Crystal record: BaSrMgZnN (Pmmm)

This crystal was modelled from Ba2CoZnN (P4/mmm) by replacing Co by Mg, then making a 1 + 1 superlattice of Ba and Sr (100) planes (on the ordered crystal's own axes).

Method
We optimised the atoms and lattice with plane-wave r2SCAN in our DFT code, keeping the symmetry. For comparison we relaxed it with the hybrid HSE06 (our DFT code), PBEsol (our DFT code) and the machine-learned potential PET-MAD-S 1.6.

Computing times, on virtual CPUs of a shared AMD EPYC server
Method | k-points | One run
r2SCAN (our DFT code) | 9×7×7 | 48 s on 1 CPU
r2SCAN (GPAW) | 9×7×7 | not given
PBEsol (our DFT code) | 9×7×7 | 41 s on 1 CPU
revTPSS (VASP) | 9×7×7 | not given
HSE06 (our DFT code) | 9×7×7 | 54 s on 6 CPUs
HSE12 (our DFT code) | 9×7×7 | 51 s on 6 CPUs
PET-MAD-S 1.6 | n/a | under 1 s on 1 CPU
One run is the wall time to compute the 5-atom cell from scratch, at fixed geometry with those k-points, plus any analysis of its bands, orbitals and charges, which differs between methods.

HSE06 tends to make a metal's bands too wide and its moments too large, so a GGA is often nearer to measurement. The density of states is a broadened average over interpolated bands, and can be 20% or more from the value at the Fermi level itself. The k-mesh alone can make changes of about 3% in the density of states, so its trend here is hardly resolved.

Properties
Formation energy (eV/atom): r2SCAN gives −0.340, HSE06 gives −0.238, PBEsol gives −0.314, PET-MAD-S 1.6 gives −0.403
Volume per atom (Å³): r2SCAN gives 25.83, HSE06 gives 25.99, PBEsol gives 24.93, PET-MAD-S 1.6 gives 25.87
Bulk modulus (GPa): PET-MAD-S 1.6 gives 41
Density of states within 0.4 eV of E_F (states/eV per atom): r2SCAN gives 0.63, HSE06 gives 0.57, PBEsol gives 0.64

It has no band gap in r2SCAN. It has none in HSE06 or HSE12 either.

Stability
At 0 K, PBEsol finds no imaginary vibration at the zone centre, though PET-MAD-S 1.6 finds it unstable, with imaginary vibration in a supercell of 80 atoms (down to 55i cm⁻¹).

Structure
The crystal is orthorhombic (Pmmm). Its primitive cell in JSON:
{"lattice_angstrom": [[0.0, -4.1295, 0.0], [-5.4076, 0.0, 0.0], [0.0, 0.0, -5.7834]], "species": ["N", "Mg", "Zn", "Sr", "Ba"], "fractional": [[0.5, 0.0, 0.0], [0.0, 0.0, 0.0], [0.0, 0.5, 0.5], [0.5, 0.5, 0.0], [0.5, 0.0, 0.5]]}